Crystal record: Rh6PbGe (P-6m2)

The starting structure is that of Rh3Ge (P6_3/mmc), with half of the Ge replaced by Pb in one ordered arrangement.

How was it computed?
PBE: plane-wave DFT (Quantum ESPRESSO), gave the structure
SevenNet-0: machine-learned potential, relaxed for itself

Computing times, on virtual CPUs of a shared server
Method | k-points | One run
PBE (Quantum ESPRESSO) | 8×8×9 | 2 min on 4 CPUs
SevenNet-0 | n/a | under 1 s on 1 CPU
One run is the wall time to compute the 8-atom cell from scratch, at fixed geometry with those k-points, plus any analysis of its bands, orbitals and charges, which differs between methods.

The density of states is a broadened average over interpolated bands, and can be 20% or more from the value at the Fermi level itself.

Where are the atoms?
{"space_group": "P-6m2 (No. 187)", "abc_angstrom": [5.628, 5.628, 4.454], "angles": [90, 90, 120], "sites": [["Ge", "1e", 0.6667, 0.3333, 0], ["Rh", "3k", 0.3347, 0.1674, 0.5], ["Rh", "3j", 0.1596, 0.3192, 0], ["Pb", "1d", 0.3333, 0.6667, 0.5]]}

What does the calculation predict?
Formation energy (eV/atom): PBE gives −0.041, SevenNet-0 gives −0.071
Volume per atom (Å³): PBE gives 15.27, SevenNet-0 gives 15.40
Density of states at E_F (states/eV per atom): PBE gives 0.85

It has no band gap in PBE, and the states at the Fermi level are mainly Rh d.

What is known of its stability?
At 0 K, SevenNet-0 finds it unstable against strain.